Relaxed structures: GaAlN2

Hydrostatic pressure was applied to GaAlN2. The atoms and the lattice relaxed at each pressure.

GaAlN2 (R3m), relaxed in N12 (VASP):
{"group": "R3m", "cell": {"a": 3.113, "c": 15.247}, "sites": [["Al", "3a", 0, 0, 0.4999], ["Ga", "3a", 0, 0, 0.0001], ["N", "3a", 0, 0, 0.1278], ["N", "3a", 0, 0, 0.6222]]}

GaAlN2 (R3m), relaxed in LDA (ABINIT):
{"group": "R3m", "cell": {"a": 3.107, "c": 15.218}, "sites": [["Al", "3a", 0, 0, 0.4997], ["Ga", "3a", 0, 0, 0.0002], ["N", "3a", 0, 0, 0.1275], ["N", "3a", 0, 0, 0.6226]]}

GaAlN2 (R3m), relaxed in HSE06 (VASP):
{"group": "R3m", "cell": {"a": 3.132, "c": 15.344}, "sites": [["Al", "3a", 0, 0, 0.5001], ["Ga", "3a", 0, 0, 0.9999], ["N", "3a", 0, 0, 0.3775], ["N", "3a", 0, 0, 0.8724]]}

GaAlN2 (R3m), at 2 GPa, relaxed in r2SCAN (VASP):
{"group": "R3m", "cell": {"a": 3.127, "c": 15.323}, "sites": [["Al", "3a", 0, 0, 0.4997], ["Ga", "3a", 0, 0, 0.0003], ["N", "3a", 0, 0, 0.1278], ["N", "3a", 0, 0, 0.6222]]}

GaAlN2 (R3m), at 2 GPa, relaxed in PBEsol (Quantum ESPRESSO):
{"group": "R3m", "cell": {"a": 3.129, "c": 15.325}, "sites": [["Al", "3a", 0, 0, 0.4997], ["Ga", "3a", 0, 0, 0.0002], ["N", "3a", 0, 0, 0.1276], ["N", "3a", 0, 0, 0.6225]]}

GaAlN2 (R3m), at 2 GPa, relaxed in N12 (VASP):
{"group": "R3m", "cell": {"a": 3.103, "c": 15.198}, "sites": [["Al", "3a", 0, 0, 0.5001], ["Ga", "3a", 0, 0, 0.9999], ["N", "3a", 0, 0, 0.3778], ["N", "3a", 0, 0, 0.8722]]}

GaAlN2 (R3m), at 2 GPa, relaxed in LDA (ABINIT):
{"group": "R3m", "cell": {"a": 3.098, "c": 15.17}, "sites": [["Al", "3a", 0, 0, 0.5003], ["Ga", "3a", 0, 0, 0.9998], ["N", "3a", 0, 0, 0.3774], ["N", "3a", 0, 0, 0.8724]]}

GaAlN2 (R3m), at 2 GPa, relaxed in HSE06 (VASP):
{"group": "R3m", "cell": {"a": 3.123, "c": 15.295}, "sites": [["Al", "3a", 0, 0, 0.5002], ["Ga", "3a", 0, 0, 0.9999], ["N", "3a", 0, 0, 0.3775], ["N", "3a", 0, 0, 0.8724]]}

GaAlN2 (R3m), at 4 GPa, relaxed in r2SCAN (VASP):
{"group": "R3m", "cell": {"a": 3.117, "c": 15.275}, "sites": [["Al", "3a", 0, 0, 0.5003], ["Ga", "3a", 0, 0, 0.9997], ["N", "3a", 0, 0, 0.3778], ["N", "3a", 0, 0, 0.8722]]}

GaAlN2 (R3m), at 4 GPa, relaxed in PBEsol (Quantum ESPRESSO):
{"group": "R3m", "cell": {"a": 3.119, "c": 15.275}, "sites": [["Al", "3a", 0, 0, 0.4997], ["Ga", "3a", 0, 0, 0.0002], ["N", "3a", 0, 0, 0.1276], ["N", "3a", 0, 0, 0.6225]]}

GaAlN2 (R3m), at 4 GPa, relaxed in N12 (VASP):
{"group": "R3m", "cell": {"a": 3.093, "c": 15.151}, "sites": [["Al", "3a", 0, 0, 0.4999], ["Ga", "3a", 0, 0, 0.0001], ["N", "3a", 0, 0, 0.1278], ["N", "3a", 0, 0, 0.6222]]}

GaAlN2 (R3m), at 4 GPa, relaxed in LDA (ABINIT):
{"group": "R3m", "cell": {"a": 3.088, "c": 15.123}, "sites": [["Al", "3a", 0, 0, 0.4997], ["Ga", "3a", 0, 0, 0.0002], ["N", "3a", 0, 0, 0.1276], ["N", "3a", 0, 0, 0.6225]]}

GaAlN2 (R3m), at 4 GPa, relaxed in HSE06 (VASP):
{"group": "R3m", "cell": {"a": 3.113, "c": 15.249}, "sites": [["Al", "3a", 0, 0, 0.4998], ["Ga", "3a", 0, 0, 0.0001], ["N", "3a", 0, 0, 0.1276], ["N", "3a", 0, 0, 0.6225]]}

GaAlN2 (R3m), at 6 GPa, relaxed in r2SCAN (VASP):
{"group": "R3m", "cell": {"a": 3.108, "c": 15.23}, "sites": [["Al", "3a", 0, 0, 0.5003], ["Ga", "3a", 0, 0, 0.9997], ["N", "3a", 0, 0, 0.3778], ["N", "3a", 0, 0, 0.8722]]}

GaAlN2 (R3m), at 6 GPa, relaxed in PBEsol (Quantum ESPRESSO):
{"group": "R3m", "cell": {"a": 3.11, "c": 15.228}, "sites": [["Al", "3a", 0, 0, 0.4997], ["Ga", "3a", 0, 0, 0.0002], ["N", "3a", 0, 0, 0.1276], ["N", "3a", 0, 0, 0.6225]]}

GaAlN2 (R3m), at 6 GPa, relaxed in N12 (VASP):
{"group": "R3m", "cell": {"a": 3.084, "c": 15.106}, "sites": [["Al", "3a", 0, 0, 0.4999], ["Ga", "3a", 0, 0, 0.0001], ["N", "3a", 0, 0, 0.1278], ["N", "3a", 0, 0, 0.6222]]}

GaAlN2 (R3m), at 6 GPa, relaxed in LDA (ABINIT):
{"group": "R3m", "cell": {"a": 3.079, "c": 15.079}, "sites": [["Al", "3a", 0, 0, 0.4997], ["Ga", "3a", 0, 0, 0.0002], ["N", "3a", 0, 0, 0.1276], ["N", "3a", 0, 0, 0.6225]]}

GaAlN2 (R3m), at 6 GPa, relaxed in HSE06 (VASP):
{"group": "R3m", "cell": {"a": 3.104, "c": 15.206}, "sites": [["Al", "3a", 0, 0, 0.5002], ["Ga", "3a", 0, 0, 0.9999], ["N", "3a", 0, 0, 0.3775], ["N", "3a", 0, 0, 0.8724]]}
